Relaxed structures: MgSiO3

In MgSiO3, every Si atom was replaced by Ge or Sn. Each began in the structure of MgSiO3, and the atoms and the lattice relaxed within its symmetry.

MgSiO3 (Cm), unstable to distortion according to a learned potential, relaxed in PBE (VASP):
{"group": "Cm", "cell": {"a": 13.258, "b": 2.813, "c": 5.854, "beta": 101.78}, "sites": [["Mg", "2a", 0.0938, 0, 0.794], ["Mg", "2a", 0.3596, 0, 0.7042], ["O", "2a", 0.003, 0.5, 0.7374], ["O", "2a", 0.1598, 0, 0.1438], ["O", "2a", 0.1834, 0, 0.5407], ["O", "2a", 0.3213, 0.5, 0.3905], ["O", "2a", 0.3288, 0.5, 0.9261], ["O", "2a", 0.4647, 0, 0.2392], ["Si", "2a", 0.1885, 0.5, 0.3368], ["Si", "2a", 0.3972, 0.5, 0.1873]]}

MgSiO3 (Cm), unstable to distortion according to a learned potential, relaxed in LAK (VASP):
{"group": "Cm", "cell": {"a": 12.972, "b": 2.794, "c": 5.812, "beta": 102.18}, "sites": [["Mg", "2a", 0.0953, 0, 0.794], ["Mg", "2a", 0.3574, 0, 0.7036], ["O", "2a", 0.003, 0.5, 0.7365], ["O", "2a", 0.1582, 0, 0.1439], ["O", "2a", 0.1831, 0, 0.5396], ["O", "2a", 0.3214, 0.5, 0.3894], ["O", "2a", 0.3291, 0.5, 0.928], ["O", "2a", 0.4667, 0, 0.24], ["Si", "2a", 0.1869, 0.5, 0.3352], ["Si", "2a", 0.3988, 0.5, 0.1897]]}

MgGeO3 (Cm), relaxed in PBE (VASP):
{"group": "Cm", "cell": {"a": 12.7, "b": 3.005, "c": 6.062, "beta": 103.76}, "sites": [["Ge", "2a", 0.0956, 0, 0.805], ["Ge", "2a", 0.3304, 0, 0.6738], ["Mg", "2a", 0.1468, 0.5, 0.3026], ["Mg", "2a", 0.4074, 0.5, 0.2095], ["O", "2a", 0.0106, 0.5, 0.746], ["O", "2a", 0.1722, 0, 0.083], ["O", "2a", 0.1745, 0, 0.5933], ["O", "2a", 0.3221, 0.5, 0.4572], ["O", "2a", 0.3453, 0.5, 0.8702], ["O", "2a", 0.4952, 0, 0.2593]]}

MgGeO3 (Cm), relaxed in LAK (VASP):
{"group": "Cm", "cell": {"a": 12.518, "b": 2.998, "c": 6.018, "beta": 103.95}, "sites": [["Ge", "2a", 0.0948, 0, 0.8033], ["Ge", "2a", 0.3329, 0, 0.6738], ["Mg", "2a", 0.1478, 0.5, 0.3044], ["Mg", "2a", 0.4064, 0.5, 0.2081], ["O", "2a", 0.0083, 0.5, 0.745], ["O", "2a", 0.1719, 0, 0.0853], ["O", "2a", 0.1747, 0, 0.5917], ["O", "2a", 0.3234, 0.5, 0.4586], ["O", "2a", 0.3453, 0.5, 0.8701], ["O", "2a", 0.4946, 0, 0.2597]]}

MgSnO3 (Cm), unstable to distortion according to a learned potential, relaxed in PBE (VASP):
{"group": "Cm", "cell": {"a": 12.987, "b": 3.214, "c": 5.903, "beta": 96.82}, "sites": [["Mg", "2a", 0.0792, 0, 0.7848], ["Mg", "2a", 0.3405, 0, 0.676], ["O", "2a", 0.0044, 0.5, 0.3098], ["O", "2a", 0.1505, 0, 0.0992], ["O", "2a", 0.1758, 0, 0.5538], ["O", "2a", 0.3179, 0.5, 0.8885], ["O", "2a", 0.3339, 0.5, 0.4026], ["O", "2a", 0.4924, 0, 0.832], ["Sn", "2a", 0.1745, 0.5, 0.3146], ["Sn", "2a", 0.4308, 0.5, 0.1388]]}

MgGeO3 (Cm), held on the lattice of MgSiO3, relaxed in PBE (VASP):
{"group": "Cm", "cell": {"a": 13.268, "b": 2.813, "c": 5.851, "beta": 101.75}, "sites": [["Ge", "2a", 0.1788, 0.5, 0.3274], ["Ge", "2a", 0.406, 0.5, 0.1925], ["Mg", "2a", 0.087, 0, 0.7858], ["Mg", "2a", 0.3537, 0, 0.6959], ["O", "2a", 0.1596, 0, 0.12], ["O", "2a", 0.1775, 0, 0.5468], ["O", "2a", 0.3248, 0.5, 0.4093], ["O", "2a", 0.3255, 0.5, 0.9211], ["O", "2a", 0.4899, 0, 0.2563], ["O", "2a", 0.4972, 0, 0.7449]]}
